Relaxed structures: NdNi3C

Hydrostatic pressure was applied to NdNi3C. The atoms and the lattice relaxed at each pressure.

NdNi3C (Pm-3m), at 1.5 GPa, spin-polarized, relaxed in PBEsol (VASP):
{"group": "Pm-3m", "cell": {"a": 3.953}, "sites": [["C", "1b", 0.5, 0.5, 0.5], ["Nd", "1a", 0, 0, 0], ["Ni", "3c", 0, 0.5, 0.5]]}

NdNi3C (Pm-3m), at 3 GPa, spin-polarized, relaxed in PBEsol (VASP):
{"group": "Pm-3m", "cell": {"a": 3.942}, "sites": [["C", "1b", 0.5, 0.5, 0.5], ["Nd", "1a", 0, 0, 0], ["Ni", "3c", 0, 0.5, 0.5]]}

NdNi3C (Pm-3m), at 4.5 GPa, spin-polarized, relaxed in PBEsol (VASP):
{"group": "Pm-3m", "cell": {"a": 3.932}, "sites": [["C", "1b", 0.5, 0.5, 0.5], ["Nd", "1a", 0, 0, 0], ["Ni", "3c", 0, 0.5, 0.5]]}

NdNi3C (Pm-3m), at 6 GPa, spin-polarized, relaxed in PBEsol (VASP):
{"group": "Pm-3m", "cell": {"a": 3.922}, "sites": [["C", "1b", 0.5, 0.5, 0.5], ["Nd", "1a", 0, 0, 0], ["Ni", "3c", 0, 0.5, 0.5]]}
